Relaxed structures: Pb3O4

In Pb3O4, one Pb atom in 12 (6-fold site) was replaced by Ge, As or Sb. All runs used one cell of 28 atoms, in which the atoms and the lattice relaxed.

Ge substituting for Pb (6-fold site) in Pb3O4 (P42/mbc), 1 in 12, relaxed in r2SCAN:
{"group": "C222", "cell": {"a": 12.416, "b": 12.503, "c": 6.458}, "sites": [["Ge", "2b", 0, 0.5, 0], ["O", "4e", 0.1528, 0.5, 0], ["O", "4f", 0.1703, 0.5, 0.5], ["O", "4g", 0, 0.1721, 0], ["O", "4h", 0, 0.1748, 0.5], ["O", "8l", 0.0139, 0.3944, 0.7776], ["O", "8l", 0.1181, 0.0191, 0.2486], ["Pb", "2a", 0, 0, 0], ["Pb", "2c", 0, 0.5, 0.5], ["Pb", "2d", 0, 0, 0.5], ["Pb", "8l", 0.0977, 0.2462, 0.245], ["Pb", "8l", 0.2344, 0.4027, 0.7601]]}

Ge substituting for Pb (6-fold site) in Pb3O4 (P42/mbc), 1 in 12, relaxed in PBEsol:
{"group": "C222", "cell": {"a": 12.331, "b": 12.423, "c": 6.493}, "sites": [["Ge", "2b", 0, 0.5, 0], ["O", "4e", 0.1539, 0.5, 0], ["O", "4f", 0.1714, 0.5, 0.5], ["O", "4g", 0, 0.1729, 0], ["O", "4h", 0, 0.1756, 0.5], ["O", "8l", 0.0155, 0.3935, 0.777], ["O", "8l", 0.1189, 0.0211, 0.2487], ["Pb", "2a", 0, 0, 0], ["Pb", "2c", 0, 0.5, 0.5], ["Pb", "2d", 0, 0, 0.5], ["Pb", "8l", 0.099, 0.2453, 0.2453], ["Pb", "8l", 0.234, 0.4015, 0.7601]]}

Ge substituting for Pb (6-fold site) in Pb3O4 (P42/mbc), 1 in 12, relaxed in r2SCAN+rVV10:
{"group": "C222", "cell": {"a": 12.316, "b": 12.389, "c": 6.424}, "sites": [["Ge", "2b", 0, 0.5, 0], ["O", "4e", 0.1537, 0.5, 0], ["O", "4f", 0.1712, 0.5, 0.5], ["O", "4g", 0, 0.1729, 0], ["O", "4h", 0, 0.1757, 0.5], ["O", "8l", 0.0147, 0.3936, 0.7776], ["O", "8l", 0.1191, 0.0205, 0.2487], ["Pb", "2a", 0, 0, 0], ["Pb", "2c", 0, 0.5, 0.5], ["Pb", "2d", 0, 0, 0.5], ["Pb", "8l", 0.0998, 0.2466, 0.2451], ["Pb", "8l", 0.2351, 0.4008, 0.7602]]}

As substituting for Pb (6-fold site) in Pb3O4 (P42/mbc), 1 in 12, relaxed in r2SCAN:
{"group": "C222", "cell": {"a": 12.376, "b": 12.522, "c": 6.581}, "sites": [["As", "2c", 0, 0.5, 0.5], ["O", "4e", 0.1773, 0, 0], ["O", "4f", 0.1723, 0, 0.5], ["O", "4g", 0, 0.3207, 0], ["O", "4h", 0, 0.3491, 0.5], ["O", "8l", 0.0198, 0.1159, 0.2516], ["O", "8l", 0.1049, 0.488, 0.7003], ["Pb", "2a", 0, 0, 0], ["Pb", "2b", 0, 0.5, 0], ["Pb", "2d", 0, 0, 0.5], ["Pb", "8l", 0.0953, 0.2628, 0.7423], ["Pb", "8l", 0.2451, 0.098, 0.2586]]}

As substituting for Pb (6-fold site) in Pb3O4 (P42/mbc), 1 in 12, relaxed in PBEsol:
{"group": "C222", "cell": {"a": 12.305, "b": 12.43, "c": 6.607}, "sites": [["As", "2c", 0, 0.5, 0.5], ["O", "4e", 0.1782, 0, 0], ["O", "4f", 0.1732, 0, 0.5], ["O", "4g", 0, 0.3204, 0], ["O", "4h", 0, 0.3479, 0.5], ["O", "8l", 0.0218, 0.1169, 0.2517], ["O", "8l", 0.1057, 0.4867, 0.7014], ["Pb", "2a", 0, 0, 0], ["Pb", "2b", 0, 0.5, 0], ["Pb", "2d", 0, 0, 0.5], ["Pb", "8l", 0.0965, 0.2633, 0.7422], ["Pb", "8l", 0.2442, 0.0994, 0.2581]]}

As substituting for Pb (6-fold site) in Pb3O4 (P42/mbc), 1 in 12, relaxed in r2SCAN+rVV10:
{"group": "C222", "cell": {"a": 12.264, "b": 12.408, "c": 6.55}, "sites": [["As", "2c", 0, 0.5, 0.5], ["O", "4e", 0.1785, 0, 0], ["O", "4f", 0.1733, 0, 0.5], ["O", "4g", 0, 0.3199, 0], ["O", "4h", 0, 0.3481, 0.5], ["O", "8l", 0.0212, 0.117, 0.2519], ["O", "8l", 0.1057, 0.4871, 0.7005], ["Pb", "2a", 0, 0, 0], ["Pb", "2b", 0, 0.5, 0], ["Pb", "2d", 0, 0, 0.5], ["Pb", "8l", 0.0973, 0.2623, 0.7422], ["Pb", "8l", 0.2456, 0.1001, 0.2584]]}

Sb substituting for Pb (6-fold site) in Pb3O4 (P42/mbc), 1 in 12, relaxed in r2SCAN:
{"group": "C222", "cell": {"a": 12.512, "b": 12.624, "c": 6.651}, "sites": [["O", "4e", 0.1738, 0, 0], ["O", "4f", 0.1706, 0, 0.5], ["O", "4g", 0, 0.3207, 0], ["O", "4h", 0, 0.3398, 0.5], ["O", "8l", 0.0197, 0.1142, 0.2508], ["O", "8l", 0.111, 0.4856, 0.715], ["Pb", "2a", 0, 0, 0], ["Pb", "2b", 0, 0.5, 0], ["Pb", "2d", 0, 0, 0.5], ["Pb", "8l", 0.0941, 0.2589, 0.7474], ["Pb", "8l", 0.2412, 0.0963, 0.2556], ["Sb", "2c", 0, 0.5, 0.5]]}

Sb substituting for Pb (6-fold site) in Pb3O4 (P42/mbc), 1 in 12, relaxed in PBEsol:
{"group": "C222", "cell": {"a": 12.434, "b": 12.53, "c": 6.681}, "sites": [["O", "4e", 0.1749, 0, 0], ["O", "4f", 0.1716, 0, 0.5], ["O", "4g", 0, 0.3206, 0], ["O", "4h", 0, 0.3382, 0.5], ["O", "8l", 0.0218, 0.115, 0.2507], ["O", "8l", 0.1117, 0.484, 0.7163], ["Pb", "2a", 0, 0, 0], ["Pb", "2b", 0, 0.5, 0], ["Pb", "2d", 0, 0, 0.5], ["Pb", "8l", 0.0952, 0.2594, 0.7474], ["Pb", "8l", 0.2403, 0.0976, 0.2552], ["Sb", "2c", 0, 0.5, 0.5]]}

Sb substituting for Pb (6-fold site) in Pb3O4 (P42/mbc), 1 in 12, relaxed in r2SCAN+rVV10:
{"group": "C222", "cell": {"a": 12.392, "b": 12.497, "c": 6.621}, "sites": [["O", "4e", 0.1751, 0, 0], ["O", "4f", 0.1717, 0, 0.5], ["O", "4g", 0, 0.3198, 0], ["O", "4h", 0, 0.3386, 0.5], ["O", "8l", 0.0211, 0.1152, 0.2509], ["O", "8l", 0.112, 0.4842, 0.7152], ["Pb", "2a", 0, 0, 0], ["Pb", "2b", 0, 0.5, 0], ["Pb", "2d", 0, 0, 0.5], ["Pb", "8l", 0.0964, 0.2585, 0.7473], ["Pb", "8l", 0.2417, 0.0985, 0.2555], ["Sb", "2c", 0, 0.5, 0.5]]}
